Relaxed structures: Y3RhGe3

In Y3RhGe3, one Ge atom in 12 (next to 1 Ge, 3 Rh and 5 Y) was replaced by As or In. All runs used one cell of 28 atoms, in which the atoms and the lattice relaxed.

Y3RhGe3 (P-1), relaxed in r2SCAN:
{"group": "P-1", "cell": {"a": 4.256, "b": 5.78, "c": 13.17, "alpha": 84.16, "beta": 80.7, "gamma": 68.4}, "sites": [["Ge", "2i", 0.367, 0.7173, 0.5485], ["Ge", "2i", 0.3745, 0.175, 0.0767], ["Ge", "2i", 0.4603, 0.8406, 0.2383], ["Rh", "2i", 0.2566, 0.0733, 0.4136], ["Y", "2i", 0.028, 0.3247, 0.6198], ["Y", "2i", 0.099, 0.7228, 0.0791], ["Y", "2i", 0.2399, 0.7488, 0.771]]}

Y3RhGe3 (P-1), relaxed in PBEsol:
{"group": "P-1", "cell": {"a": 4.224, "b": 5.722, "c": 13.017, "alpha": 84.2, "beta": 80.67, "gamma": 68.35}, "sites": [["Ge", "2i", 0.3677, 0.7161, 0.5485], ["Ge", "2i", 0.3777, 0.1699, 0.0753], ["Ge", "2i", 0.4609, 0.8396, 0.2382], ["Rh", "2i", 0.2573, 0.0722, 0.413], ["Y", "2i", 0.0262, 0.3274, 0.6206], ["Y", "2i", 0.1002, 0.7201, 0.0794], ["Y", "2i", 0.2395, 0.7492, 0.7714]]}

As substituting for Ge (next to 1 Ge, 3 Rh and 5 Y) in Y3RhGe3 (P-1), 1 in 12, relaxed in r2SCAN:
28
Lattice="-5.3663 2.1232 -0.0028 5.3672 6.372 0.002 -0.6078 -2.1228 -13.002" pbc="T T T"
Ge 0.368 0 -11.993
Y -2.053 2.122 -11.973
Ge 0.367 4.252 -12.002
Y 3.311 4.251 -11.974
Y -4.493 -0.004 -9.995
Y 0.873 2.13 -10.017
Ge -1.32 -0.004 -9.923
Ge -1.33 4.251 -9.916
Y -2.12 2.119 -8.065
Y 3.239 4.254 -8.056
Rh 0.015 0.012 -7.665
Rh 0.011 4.24 -7.661
As 1.221 6.373 -7.151
Ge 1.18 2.127 -7.129
Ge -1.813 4.243 -5.881
Ge -1.752 0.004 -5.844
Rh -0.644 2.132 -5.357
Rh -0.653 6.361 -5.339
Y -3.853 2.104 -4.962
Y 1.523 4.268 -4.954
Ge 0.733 2.125 -3.106
Ge 0.734 6.373 -3.083
Y -1.478 4.25 -2.988
Y 3.882 6.368 -2.97
Y -3.923 2.126 -1.028
Ge -0.982 2.125 -0.998
Y 1.443 4.246 -1.022
Ge -0.983 6.367 -0.989

As substituting for Ge (next to 1 Ge, 3 Rh and 5 Y) in Y3RhGe3 (P-1), 1 in 12, relaxed in PBEsol:
28
Lattice="-5.3143 2.1073 -0.0009 5.3142 6.3216 0.0003 -0.5973 -2.1062 -12.8451" pbc="T T T"
Ge 0.344 0 -11.869
Ge 0.342 4.218 -11.874
Y -2.042 2.106 -11.825
Y 3.269 4.216 -11.827
Y -4.451 -0.001 -9.883
Y 0.863 2.111 -9.903
Ge -1.315 -0.003 -9.798
Ge -1.322 4.217 -9.791
Y -2.113 2.102 -7.972
Y 3.189 4.221 -7.97
Rh 0.015 0.002 -7.563
Rh 0.013 4.213 -7.561
As 1.213 6.323 -7.066
Ge 1.176 2.108 -7.046
Ge -1.75 0.003 -5.771
Ge -1.799 4.213 -5.806
Rh -0.629 2.117 -5.291
Rh -0.623 6.313 -5.293
Y -3.798 2.093 -4.889
Y 1.522 4.231 -4.884
Ge 0.731 2.108 -3.066
Ge 0.73 6.323 -3.05
Y -1.459 4.215 -2.946
Y 3.849 6.319 -2.932
Y -3.87 2.109 -1.017
Ge -0.944 2.108 -0.969
Y 1.443 4.213 -1.014
Ge -0.948 6.318 -0.964

In substituting for Ge (next to 1 Ge, 3 Rh and 5 Y) in Y3RhGe3 (P-1), 1 in 12, relaxed in r2SCAN:
28
Lattice="-5.3299 2.1389 -0.0043 5.3327 6.4235 0.0023 -0.6065 -2.1376 -13.1963" pbc="T T T"
Ge 0.317 0.008 -12.232
Y -2.068 2.142 -12.187
Ge 0.312 4.28 -12.221
Y 3.265 4.288 -12.173
Y -4.458 0.011 -10.231
Y 0.876 2.136 -10.164
Ge -1.343 4.283 -10.157
Ge -1.373 0.001 -10.134
Y -2.083 2.168 -8.192
Y 3.274 4.257 -8.192
Rh 0.098 0.139 -8.022
Rh 0.112 4.154 -8.031
Ge 1.175 2.146 -7.132
In 1.074 6.425 -7.114
Ge -1.638 4.291 -6.05
Ge -1.613 -0.014 -6.044
Rh -0.705 2.142 -5.235
Rh -0.834 6.413 -5.088
Y -3.827 2.193 -4.961
Y 1.507 4.23 -4.959
Ge 0.715 2.137 -3.059
Ge 0.729 6.428 -3.068
Y -1.481 4.269 -3.037
Y 3.83 6.435 -3.048
Y -3.886 2.141 -1.031
Ge -0.949 2.138 -0.993
Y 1.449 4.281 -1.023
Ge -0.926 6.426 -1.002

In substituting for Ge (next to 1 Ge, 3 Rh and 5 Y) in Y3RhGe3 (P-1), 1 in 12, relaxed in PBEsol:
28
Lattice="-5.2797 2.122 -0.0074 5.2823 6.3726 0.0058 -0.6087 -2.1215 -13.043" pbc="T T T"
Ge 0.292 0.007 -12.092
Ge 0.292 4.244 -12.084
Y -2.062 2.126 -12.046
Y 3.221 4.251 -12.029
Y -4.428 0.007 -10.115
Ge -1.375 0.001 -10.017
Y 0.858 2.121 -10.048
Ge -1.348 4.249 -10.037
Y -2.091 2.15 -8.113
Y 3.228 4.225 -8.1
Rh 0.072 0.149 -7.917
Rh 0.092 4.113 -7.929
Ge 1.185 2.129 -7.043
In 1.056 6.375 -7.03
Ge -1.614 -0.015 -5.972
Ge -1.629 4.255 -5.984
Rh -0.672 2.121 -5.207
Rh -0.826 6.362 -5.022
Y -3.773 2.165 -4.897
Y 1.508 4.207 -4.89
Ge 0.712 2.119 -3.032
Y -1.467 4.235 -2.999
Ge 0.734 6.377 -3.028
Y 3.797 6.384 -3.002
Y -3.847 2.125 -1.021
Ge -0.93 2.121 -0.976
Y 1.438 4.245 -1.011
Ge -0.908 6.375 -0.983
